Relaxed structures: CdSb2

Films of CdSb2 with (100) faces were cut to different thicknesses. Each has the bulk's composition, and bare surfaces. The in-plane lattice was held at the bulk's, and all atoms relaxed.

The (100) surface of CdSb2 (Pna21), 5.7 Å film, relaxed in r2SCAN (VASP):
6
Lattice="6.2303 0 0 0 6.1929 0 0 0 16.3563" pbc="T T F"
Sb 3.385 0.573 6.365
Cd 5.265 4.822 7.067
Sb 1.607 5.459 8.102
Sb 4.623 2.363 8.254
Cd 0.965 1.726 9.289
Sb 2.845 3.669 9.992

The (100) surface of CdSb2 (Pna21), 5.7 Å film, relaxed in PBE (VASP):
6
Lattice="6.2929 0 0 0 6.2539 0 0 0 16.3563" pbc="T T F"
Sb 3.421 0.597 6.355
Cd 5.282 4.857 7.053
Sb 1.615 5.507 8.074
Sb 4.678 2.38 8.282
Cd 1.011 1.73 9.304
Sb 2.872 3.724 10.001

The (100) surface of CdSb2 (Pna21), 11.3 Å film, relaxed in r2SCAN (VASP):
12
Lattice="6.2303 0 0 0 6.1929 0 0 0 22.0251" pbc="T T F"
Sb 3.475 0.638 6.389
Cd 5.362 4.887 7.081
Sb 1.643 5.633 8.148
Sb 4.752 2.407 8.248
Sb 2.711 3.55 9.793
Cd 0.748 1.495 9.872
Sb 5.826 0.454 12.232
Cd 3.863 4.592 12.154
Sb 1.637 5.504 13.777
Sb 4.758 2.537 13.877
Cd 2.247 1.791 14.944
Sb 0.36 3.735 15.636

The (100) surface of CdSb2 (Pna21), 11.3 Å film, relaxed in PBE (VASP):
12
Lattice="6.2929 0 0 0 6.2539 0 0 0 22.0251" pbc="T T F"
Sb 3.509 0.654 6.346
Cd 5.398 4.929 7.032
Sb 1.654 5.69 8.106
Sb 4.804 2.428 8.229
Sb 2.739 3.592 9.773
Cd 0.775 1.502 9.866
Cd 3.921 4.629 12.159
Sb 5.885 0.465 12.252
Sb 1.657 5.555 13.796
Sb 4.8 2.563 13.919
Cd 2.251 1.802 14.993
Sb 0.363 3.781 15.679

The (100) surface of CdSb2 (Pna21), 17.0 Å film, relaxed in r2SCAN (VASP):
18
Lattice="6.2303 0 0 0 6.1929 0 0 0 27.6939" pbc="T T F"
Sb 3.389 0.658 6.426
Cd 5.279 4.912 7.125
Sb 1.561 5.656 8.188
Sb 4.668 2.428 8.283
Sb 2.632 3.573 9.831
Cd 0.665 1.525 9.904
Cd 3.774 4.62 12.19
Sb 5.743 0.476 12.26
Sb 1.608 5.619 13.802
Sb 4.623 2.523 13.892
Sb 0.487 3.573 15.434
Cd 2.456 1.523 15.504
Cd 5.565 4.621 17.789
Sb 3.599 0.476 17.863
Sb 1.562 5.525 19.411
Sb 4.67 2.559 19.505
Cd 0.952 1.815 20.569
Sb 2.841 3.755 21.268

The (100) surface of CdSb2 (Pna21), 17.0 Å film, relaxed in PBE (VASP):
18
Lattice="6.2929 0 0 0 6.2539 0 0 0 27.6939" pbc="T T F"
Sb 3.415 0.673 6.345
Cd 5.307 4.952 7.032
Sb 1.563 5.711 8.109
Sb 4.713 2.449 8.224
Sb 2.654 3.614 9.774
Cd 0.684 1.531 9.861
Sb 5.799 0.488 12.246
Cd 3.819 4.661 12.164
Sb 1.626 5.679 13.796
Sb 4.667 2.552 13.898
Sb 0.494 3.615 15.447
Cd 2.474 1.534 15.53
Cd 5.609 4.658 17.833
Sb 3.639 0.487 17.92
Sb 1.58 5.575 19.47
Sb 4.73 2.584 19.585
Cd 0.986 1.825 20.662
Sb 2.878 3.8 21.349

The (100) surface of CdSb2 (Pna21), 22.7 Å film, relaxed in r2SCAN (VASP):
24
Lattice="6.2303 0 0 0 6.1929 0 0 0 33.3626" pbc="T T F"
Sb 3.433 0.67 6.452
Cd 5.323 4.923 7.149
Sb 1.604 5.668 8.215
Sb 4.712 2.441 8.31
Cd 0.708 1.536 9.933
Sb 2.674 3.585 9.858
Cd 3.813 4.631 12.221
Sb 5.787 0.486 12.289
Sb 1.648 5.629 13.837
Sb 4.663 2.532 13.919
Cd 2.496 1.54 15.533
Sb 0.522 3.584 15.468
Cd 5.612 4.636 17.829
Sb 3.637 0.488 17.895
Sb 1.548 5.629 19.444
Sb 4.763 2.532 19.526
Cd 0.698 1.535 21.142
Sb 2.671 3.582 21.074
Cd 3.823 4.633 23.43
Sb 5.79 0.488 23.505
Sb 4.719 2.571 25.147
Sb 1.596 5.537 25.053
Cd 2.207 1.827 26.213
Sb 0.317 3.767 26.91

The (100) surface of CdSb2 (Pna21), 22.7 Å film, relaxed in PBE (VASP):
24
Lattice="6.2929 0 0 0 6.2539 0 0 0 33.3626" pbc="T T F"
Sb 3.463 0.684 6.341
Cd 5.354 4.963 7.028
Sb 1.611 5.722 8.104
Sb 4.76 2.46 8.22
Sb 2.701 3.624 9.77
Cd 0.73 1.54 9.857
Sb 5.845 0.496 12.243
Cd 3.859 4.672 12.163
Sb 1.669 5.689 13.798
Sb 4.713 2.562 13.891
Sb 0.533 3.626 15.448
Cd 2.521 1.552 15.524
Cd 5.668 4.679 17.839
Sb 3.68 0.499 17.915
Sb 1.566 5.689 19.471
Sb 4.815 2.562 19.565
Sb 2.698 3.623 21.12
Cd 0.712 1.545 21.2
Cd 3.877 4.667 23.505
Sb 5.847 0.498 23.593
Sb 1.614 5.587 25.143
Sb 4.757 2.595 25.258
Cd 2.207 1.836 26.335
Sb 0.316 3.811 27.022
